Relaxed structures: Te

In pure Te, a fraction x of the Te atoms was replaced by Se. Every composition used one cell of 12 atoms, and the atoms and the lattice relaxed.

Te11Se (C2), relaxed in PBE+D3(BJ):
{"group": "C2", "cell": {"a": 14.873, "b": 8.601, "c": 5.911, "beta": 90.13}, "sites": [["Se", "2b", 0, 0.8753, 0.5], ["Te", "2b", 0, 0.361, 0.5], ["Te", "4c", 0.0694, 0.0638, 0.8236], ["Te", "4c", 0.0705, 0.577, 0.8311], ["Te", "4c", 0.1764, 0.3171, 0.1543], ["Te", "4c", 0.1784, 0.818, 0.1716], ["Te", "4c", 0.2492, 0.1061, 0.4945]]}

TeSe3 (P3121), relaxed in PBE+D3(BJ) (doubtful):
{"group": "P3_121", "cell": {"a": 8.281, "c": 5.353}, "sites": [["Se", "3b", 0, 0.8798, "1/6"], ["Se", "6c", 0.1253, 0.6312, 0.5101], ["Te", "3b", 0, 0.367, "1/6"]]}
